Relaxed structures: TiMoC

In TiMoC, one Mo atom in 8 (site 2 of 2) was replaced by Cr, Nb or Ta. All runs used one cell of 24 atoms, in which the atoms and the lattice relaxed.

TiMoC (R3m), relaxed in r2SCAN:
{"group": "R3m", "cell": {"a": 5.96, "c": 14.798}, "sites": [["C", "3a", 0, 0, 0.1248], ["C", "9b", 0.1667, 0.3334, 0.9581], ["Mo", "3a", 0, 0, 0.3733], ["Mo", "9b", 0.0004, 0.5002, 0.3749], ["Ti", "3a", 0, 0, 0.8799], ["Ti", "9b", 0.0055, 0.5028, 0.8743]]}

Cr substituting for Mo (site 2 of 2) in TiMoC (R3m), 1 in 8, relaxed in r2SCAN:
{"group": "R3m", "cell": {"a": 5.927, "c": 29.548}, "sites": [["C", "3a", 0, 0, 0.0624], ["C", "3a", 0, 0, 0.5621], ["C", "9b", 0.0009, 0.5005, 0.3121], ["C", "9b", 0.007, 0.5035, 0.8139], ["Cr", "3a", 0, 0, 0.1823], ["Mo", "3a", 0, 0, 0.6866], ["Mo", "9b", 0.1676, 0.3353, 0.0208], ["Mo", "9b", 0.1687, 0.3373, 0.5209], ["Ti", "3a", 0, 0, 0.441], ["Ti", "3a", 0, 0, 0.9399], ["Ti", "9b", 0.1681, 0.3363, 0.2699], ["Ti", "9b", 0.1691, 0.3382, 0.7709]]}

Nb substituting for Mo (site 2 of 2) in TiMoC (R3m), 1 in 8, relaxed in r2SCAN:
{"group": "R3m", "cell": {"a": 5.981, "c": 29.687}, "sites": [["C", "3a", 0, 0, 0.4375], ["C", "3a", 0, 0, 0.9378], ["C", "9b", 0.0005, 0.5003, 0.6872], ["C", "9b", 0.0032, 0.5016, 0.1885], ["Mo", "3a", 0, 0, 0.3131], ["Mo", "9b", 0.1674, 0.3347, 0.6459], ["Mo", "9b", 0.1674, 0.3348, 0.1463], ["Nb", "3a", 0, 0, 0.8119], ["Ti", "3a", 0, 0, 0.0604], ["Ti", "3a", 0, 0, 0.5608], ["Ti", "9b", 0.0062, 0.5031, 0.5631], ["Ti", "9b", 0.0073, 0.5037, 0.0617]]}

Ta substituting for Mo (site 2 of 2) in TiMoC (R3m), 1 in 8, relaxed in r2SCAN:
{"group": "R3m", "cell": {"a": 5.973, "c": 29.721}, "sites": [["C", "3a", 0, 0, 0.0622], ["C", "3a", 0, 0, 0.5626], ["C", "9b", 0.1669, 0.3338, 0.646], ["C", "9b", 0.1677, 0.3354, 0.1449], ["Mo", "3a", 0, 0, 0.6867], ["Mo", "9b", 0.0005, 0.5003, 0.6874], ["Mo", "9b", 0.1667, 0.3333, 0.5205], ["Ta", "3a", 0, 0, 0.1878], ["Ti", "3a", 0, 0, 0.4396], ["Ti", "3a", 0, 0, 0.9399], ["Ti", "9b", 0.1696, 0.3391, 0.7701], ["Ti", "9b", 0.1699, 0.3397, 0.2714]]}
